Relaxed structures: Sc2InAl3N6

In Sc2InAl3N6, one N atom in 18 (next to 3 Al and 1 In) was replaced by C, O or Ge. All runs used one cell of 36 atoms, in which the atoms and the lattice relaxed.

C substituting for N (next to 3 Al and 1 In) in Sc2InAl3N6 (P31m), 1 in 18, spin-polarized, relaxed in PBEsol (VASP):
{"group": "R3m", "cell": {"a": 9.923, "c": 15.951}, "sites": [["Al", "9b", 0.2181, 0.4361, 0.6666], ["Al", "9b", 0.221, 0.442, 0.9994], ["Al", "9b", 0.2216, 0.4431, 0.3322], ["C", "3a", 0, 0, 0.0278], ["In", "3a", 0, 0, 0.1687], ["In", "3a", 0, 0, 0.4974], ["In", "3a", 0, 0, 0.8335], ["N", "3a", 0, 0, 0.3613], ["N", "3a", 0, 0, 0.6965], ["N", "9b", 0.2189, 0.4379, 0.8813], ["N", "9b", 0.2191, 0.4382, 0.5482], ["N", "9b", 0.2202, 0.4404, 0.2141], ["N", "18c", 0.0035, 0.3336, 0.3669], ["Sc", "18c", 0.0002, 0.3328, 0.5013]]}

O substituting for N (next to 3 Al and 1 In) in Sc2InAl3N6 (P31m), 1 in 18, spin-polarized, relaxed in PBEsol (VASP):
{"group": "R3m", "cell": {"a": 9.801, "c": 16.294}, "sites": [["Al", "9b", 0.2189, 0.4378, 0.6623], ["Al", "9b", 0.2209, 0.4419, 0.0005], ["Al", "9b", 0.2214, 0.4428, 0.3322], ["In", "3a", 0, 0, 0.168], ["In", "3a", 0, 0, 0.499], ["In", "3a", 0, 0, 0.8305], ["N", "3a", 0, 0, 0.3651], ["N", "3a", 0, 0, 0.6967], ["N", "9b", 0.2184, 0.4368, 0.8862], ["N", "9b", 0.2187, 0.4374, 0.5473], ["N", "9b", 0.2195, 0.439, 0.2167], ["N", "18c", 0.002, 0.3342, 0.7011], ["O", "3a", 0, 0, 0.0133], ["Sc", "18c", 0.0003, 0.3308, 0.1675]]}

Ge substituting for N (next to 3 Al and 1 In) in Sc2InAl3N6 (P31m), 1 in 18, spin-polarized, relaxed in PBEsol (VASP):
{"group": "R3m", "cell": {"a": 9.972, "c": 16.356}, "sites": [["Al", "9b", 0.2021, 0.4041, 0.6577], ["Al", "9b", 0.2189, 0.4377, 0.0013], ["Al", "9b", 0.2219, 0.4438, 0.3309], ["Ge", "3a", 0, 0, 0.0375], ["In", "3a", 0, 0, 0.1883], ["In", "3a", 0, 0, 0.4976], ["In", "3a", 0, 0, 0.8351], ["N", "3a", 0, 0, 0.3631], ["N", "3a", 0, 0, 0.6966], ["N", "9b", 0.2143, 0.4287, 0.8885], ["N", "9b", 0.2154, 0.4308, 0.543], ["N", "9b", 0.2196, 0.4393, 0.214], ["N", "18c", 0.0091, 0.3373, 0.3669], ["Sc", "18c", 0.0004, 0.3293, 0.1657]]}
